Relaxed structures: Sc2Ge2O7

In Sc2Ge2O7, one Ge atom in 6 was replaced by P, Ag or Te. All runs used one cell of 33 atoms, in which the atoms and the lattice relaxed.

Sc2Ge2O7 (C2/m), relaxed in r2SCAN+D3(BJ):
{"group": "C2/m", "cell": {"a": 6.554, "b": 8.667, "c": 4.91, "beta": 102.59}, "sites": [["Ge", "4i", 0.2374, 0, 0.4044], ["O", "2c", 0, 0, 0.5], ["O", "4i", 0.0868, 0.5, 0.2699], ["O", "8j", 0.2387, 0.1675, 0.2055], ["Sc", "4g", 0, 0.3089, 0]]}

P substituting for Ge in Sc2Ge2O7 (C2/m), 1 in 6, spin-polarized, relaxed in r2SCAN:
33
Lattice="-5.5131 0 -4.8194 -4.3429 -4.3229 4.8273 -4.3429 4.3229 4.8273" pbc="T T T"
P -4.558 0 -2.814
O -5.978 0 -2.263
Ge -7.816 0 -1.918
O -3.639 0 -1.562
O -7.919 -1.497 -0.808
O -7.919 1.497 -0.808
Sc -6.506 -2.689 0.011
Sc -6.506 2.689 0.011
O -5.183 -1.441 0.998
O -2.873 0 1.039
O -5.183 1.441 0.998
O -8.652 -3.067 1.144
O -8.652 3.067 1.144
O -9.588 0 1.28
Ge -5.475 0 1.946
O -7.135 0 2.392
Ge -8.809 0 2.861
O -11.108 0 3.497
O -4.651 0 3.513
O -5.71 -2.86 3.767
O -8.987 -1.471 3.795
O -8.987 1.471 3.795
O -5.71 2.86 3.767
Sc -7.596 -2.684 4.762
Sc -4.345 -1.672 4.815
Sc -4.345 1.672 4.815
Sc -7.596 2.684 4.762
O -6.307 -1.449 5.815
O -6.307 1.449 5.815
O -10.447 0 6.067
Ge -6.477 0 6.786
O -8.046 0 7.512
Ge -9.76 0 7.669

P substituting for Ge in Sc2Ge2O7 (C2/m), 1 in 6, spin-polarized, relaxed in PBEsol:
33
Lattice="-5.4669 0 -4.8161 -4.3025 -4.3387 4.8194 -4.3025 4.3387 4.8194" pbc="T T T"
P -4.48 0 -2.847
O -5.93 0 -2.385
Ge -7.787 0 -1.933
O -3.591 0 -1.558
O -7.863 -1.537 -0.856
O -7.863 1.537 -0.856
Sc -6.472 -2.703 0.013
Sc -6.472 2.703 0.013
O -5.19 -1.449 0.99
O -5.19 1.449 0.99
O -8.498 -3.07 1.109
O -2.934 0 1.077
O -8.498 3.07 1.109
O -9.452 0 1.233
Ge -5.452 0 1.949
O -7.047 0 2.61
Ge -8.789 0 2.885
O -10.93 0 3.447
O -4.514 0 3.475
O -5.67 -2.867 3.784
O -8.931 -1.513 3.79
O -8.931 1.513 3.79
O -5.67 2.867 3.784
Sc -7.549 -2.691 4.751
Sc -4.29 -1.682 4.8
Sc -4.29 1.682 4.8
Sc -7.549 2.691 4.751
O -6.263 -1.456 5.793
O -6.263 1.456 5.793
O -10.308 0 6.038
Ge -6.429 0 6.763
O -7.943 0 7.619
Ge -9.681 0 7.672

P substituting for Ge in Sc2Ge2O7 (C2/m), 1 in 6, spin-polarized, relaxed in r2SCAN+D3(BJ):
33
Lattice="-5.5029 0 -4.8199 -4.3197 -4.3061 4.8105 -4.3197 4.3061 4.8105" pbc="T T T"
P -4.539 0 -2.816
O -5.959 0 -2.268
Ge -7.795 0 -1.94
O -3.622 0 -1.565
O -7.896 -1.493 -0.83
O -7.896 1.493 -0.83
Sc -6.488 -2.672 0.006
Sc -6.488 2.672 0.006
O -5.159 -1.439 0.994
O -2.85 0 1.029
O -5.159 1.439 0.994
O -8.607 -3.051 1.125
O -8.607 3.051 1.125
O -9.565 0 1.256
Ge -5.457 0 1.939
O -7.123 0 2.352
Ge -8.792 0 2.839
O -11.05 0 3.473
O -4.64 0 3.505
O -5.689 -2.84 3.742
O -5.689 2.84 3.742
O -8.953 -1.476 3.765
O -8.953 1.476 3.765
Sc -7.564 -2.669 4.739
Sc -7.564 2.669 4.739
Sc -4.323 -1.67 4.797
Sc -4.323 1.67 4.797
O -6.281 -1.449 5.801
O -6.281 1.449 5.801
O -10.386 0 6.033
Ge -6.439 0 6.769
O -7.996 0 7.522
Ge -9.713 0 7.637

Ag substituting for Ge in Sc2Ge2O7 (C2/m), 1 in 6, spin-polarized, relaxed in r2SCAN:
33
Lattice="-5.5131 -0.0099 -4.786 -4.3947 -4.3035 4.843 -4.4372 4.4134 4.9066" pbc="T T T"
O -5.972 1.128 -2.825
Ge -7.359 0.289 -2.056
O -6.866 -1.18 -1.357
O -3.861 -0.106 -1.054
O -7.971 1.446 -0.873
Sc -6.451 -2.595 -0.145
Sc -3.533 1.561 0.137
Sc -6.718 2.693 0.168
O -8.494 -2.693 0.313
O -8.626 2.79 1.031
O -5.164 -1.557 1.138
O -5.431 1.353 1.206
O -2.968 0.009 1.42
O -9.702 -0.053 1.487
Ag -8.509 -3.852 1.907
Ge -5.564 -0.157 2.114
O -7.241 -0.485 2.449
Ge -8.828 -0.073 3.011
O -4.8 -0.129 3.702
O -11.389 0.023 3.67
O -6.002 -2.878 3.969
O -8.923 1.366 3.984
O -5.777 2.945 3.977
O -9.207 -1.425 4.07
Sc -4.498 1.557 4.916
Sc -7.747 2.729 5.025
Sc -4.772 -1.721 5.137
O -6.373 1.441 5.91
O -6.696 -1.38 5.994
O -10.977 0.138 6.412
Ge -6.766 0.085 6.949
O -8.446 0.389 7.278
Ge -10.013 0.134 7.941

Ag substituting for Ge in Sc2Ge2O7 (C2/m), 1 in 6, spin-polarized, relaxed in PBEsol:
33
Lattice="-5.4839 -0.006 -4.7943 -4.3574 -4.2918 4.8388 -4.4104 4.4187 4.9079" pbc="T T T"
O -5.937 1.13 -2.846
Ge -7.336 0.297 -2.071
O -6.852 -1.173 -1.348
O -3.803 -0.106 -1.077
O -7.937 1.474 -0.897
Sc -6.401 -2.584 -0.15
Sc -3.52 1.565 0.118
Sc -6.708 2.69 0.184
O -8.44 -2.695 0.297
O -5.125 -1.556 1.12
O -8.578 2.803 1.055
O -5.408 1.362 1.194
O -2.982 0.009 1.408
O -9.655 -0.04 1.477
Ag -8.456 -3.871 1.873
Ge -5.514 -0.151 2.113
O -7.195 -0.519 2.449
Ge -8.781 -0.064 3.013
O -4.746 -0.119 3.709
O -11.302 0.042 3.674
O -5.957 -2.848 3.972
O -8.862 1.391 3.981
O -5.727 2.945 3.985
O -9.162 -1.417 4.08
Sc -4.432 1.588 4.927
Sc -7.687 2.735 5.019
Sc -4.735 -1.699 5.13
O -6.313 1.466 5.904
O -6.647 -1.382 5.992
O -10.901 0.161 6.395
Ge -6.699 0.099 6.944
O -8.386 0.442 7.259
Ge -9.949 0.155 7.944

Ag substituting for Ge in Sc2Ge2O7 (C2/m), 1 in 6, spin-polarized, relaxed in r2SCAN+D3(BJ):
33
Lattice="-5.5019 -0.0076 -4.7766 -4.3776 -4.2901 4.8261 -4.4235 4.4032 4.8895" pbc="T T T"
O -5.96 1.134 -2.824
Ge -7.344 0.293 -2.056
O -6.844 -1.171 -1.359
O -3.857 -0.107 -1.057
O -7.957 1.45 -0.878
Sc -6.43 -2.586 -0.148
Sc -3.528 1.56 0.132
Sc -6.703 2.688 0.169
O -8.472 -2.684 0.296
O -5.145 -1.557 1.133
O -8.599 2.768 1.055
O -5.42 1.353 1.204
O -2.964 0.008 1.414
O -9.677 -0.05 1.473
Ag -8.484 -3.833 1.894
Ge -5.546 -0.158 2.104
O -7.22 -0.498 2.429
Ge -8.802 -0.073 2.992
O -4.783 -0.127 3.688
O -11.355 0.025 3.655
O -5.99 -2.862 3.948
O -8.892 1.363 3.966
O -5.754 2.941 3.958
O -9.183 -1.422 4.05
Sc -4.478 1.559 4.897
Sc -7.72 2.722 5.004
Sc -4.756 -1.714 5.115
O -6.345 1.446 5.892
O -6.678 -1.372 5.973
O -10.942 0.145 6.381
Ge -6.74 0.09 6.927
O -8.416 0.405 7.251
Ge -9.981 0.142 7.907

Ag substituting for Ge in Sc2Ge2O7 (C2/m), 1 in 6, spin-polarized, relaxed in HSE06:
33
Lattice="-5.5065 -0.0307 -4.7639 -4.4233 -4.3316 4.841 -4.447 4.4404 4.9204" pbc="T T T"
O -5.945 1.144 -2.78
Ge -7.335 0.298 -2.027
O -6.85 -1.175 -1.341
O -3.846 -0.093 -1.042
O -7.951 1.471 -0.858
Sc -6.481 -2.611 -0.151
Sc -3.519 1.561 0.158
Sc -6.669 2.716 0.171
O -8.503 -2.699 0.35
O -5.185 -1.56 1.136
O -8.574 2.551 1.051
O -5.415 1.351 1.209
O -2.95 0.017 1.432
O -9.761 -0.097 1.526
Ag -8.503 -3.793 1.959
Ge -5.586 -0.159 2.105
O -7.265 -0.441 2.439
Ge -8.847 -0.062 3.027
O -4.832 -0.147 3.698
O -11.434 0.013 3.702
O -6.015 -2.918 3.983
O -8.96 1.382 3.991
O -5.802 2.957 4.015
O -9.202 -1.409 4.101
Sc -4.584 1.497 4.912
Sc -7.782 2.764 5.04
Sc -4.801 -1.753 5.156
O -6.439 1.424 5.916
O -6.726 -1.389 5.989
O -11.04 0.122 6.449
Ge -6.815 0.062 6.955
O -8.495 0.315 7.304
Ge -10.065 0.113 7.97

Te substituting for Ge in Sc2Ge2O7 (C2/m), 1 in 6, relaxed in r2SCAN:
33
Lattice="-5.7281 0 -4.9966 -4.2265 -4.2629 4.6956 -4.2265 4.2629 4.6956" pbc="T T T"
O -6.676 0 -3.514
Te -4.911 0 -2.705
Ge -8.017 0 -2.29
O -3.24 0 -1.37
O -7.949 -1.436 -1.276
O -7.949 1.436 -1.276
Sc -9.955 -1.662 -0.288
Sc -9.955 1.662 -0.288
Sc -6.6 -2.652 -0.176
Sc -6.6 2.652 -0.176
O -8.569 -2.875 0.823
O -5.281 -1.446 0.79
O -5.281 1.446 0.79
O -8.569 2.875 0.823
O -9.452 0 0.976
O -3.331 0 1.262
Ge -5.294 0 1.807
Ge -8.657 0 2.538
O -6.929 0 2.46
O -11.166 0 3.193
O -4.486 0 3.435
O -8.924 -1.473 3.48
O -8.924 1.473 3.48
O -5.596 -2.699 3.613
O -5.596 2.699 3.613
Sc -7.498 -2.543 4.592
Sc -7.498 2.543 4.592
O -6.148 -1.41 5.701
O -10.32 0 5.744
O -6.148 1.41 5.701
Ge -6.4 0 6.719
O -8.009 0 7.299
Ge -9.787 0 7.443

Te substituting for Ge in Sc2Ge2O7 (C2/m), 1 in 6, relaxed in PBEsol:
33
Lattice="-5.5941 0 -5.0919 -4.1696 -4.3148 4.8333 -4.1696 4.3148 4.8333" pbc="T T T"
O -6.447 0 -3.422
Te -4.563 0 -2.968
Ge -7.806 0 -2.24
O -7.743 -1.447 -1.247
O -7.743 1.447 -1.247
O -3.138 0 -1.09
Sc -6.484 -2.669 -0.184
Sc -6.484 2.669 -0.184
O -8.443 -2.857 0.674
O -8.443 2.857 0.674
O -5.208 -1.46 0.839
O -5.208 1.46 0.839
O -9.259 0 1.093
O -3.255 0 1.395
Ge -5.18 0 1.877
O -6.771 0 2.642
Ge -8.505 0 2.686
O -11.075 0 3.336
O -4.378 0 3.548
O -8.776 -1.48 3.653
O -8.776 1.48 3.653
O -5.422 -2.748 3.761
O -5.422 2.748 3.761
Sc -7.379 -2.595 4.822
Sc -4.182 -1.609 4.845
Sc -4.182 1.609 4.845
Sc -7.379 2.595 4.822
O -6.012 -1.44 5.884
O -6.012 1.44 5.884
O -10.541 0 6.098
O -8.071 0 6.921
Ge -6.336 0 6.874
Ge -9.68 0 7.728

Te substituting for Ge in Sc2Ge2O7 (C2/m), 1 in 6, relaxed in HSE06:
33
Lattice="-5.6857 0 -4.99 -4.2295 -4.2889 4.7287 -4.2295 4.2889 4.7287" pbc="T T T"
O -6.654 0 -3.431
Te -4.873 0 -2.73
Ge -8.003 0 -2.222
O -3.203 0 -1.318
O -7.915 -1.44 -1.222
O -7.915 1.44 -1.222
Sc -6.571 -2.68 -0.151
Sc -9.915 -1.65 -0.241
Sc -9.915 1.65 -0.241
Sc -6.571 2.68 -0.151
O -8.567 -2.901 0.835
O -5.265 -1.448 0.8
O -5.265 1.448 0.8
O -8.567 2.901 0.835
O -9.42 0 1.043
O -3.325 0 1.296
Ge -5.274 0 1.812
O -6.9 0 2.474
Ge -8.62 0 2.601
O -11.171 0 3.251
O -8.891 -1.465 3.549
O -4.463 0 3.45
O -8.891 1.465 3.549
O -5.553 -2.74 3.672
O -5.553 2.74 3.672
Sc -7.477 -2.577 4.65
Sc -7.477 2.577 4.65
O -6.128 -1.415 5.733
O -6.128 1.415 5.733
O -10.378 0 5.826
Ge -6.396 0 6.739
O -8.044 0 7.168
Ge -9.784 0 7.515
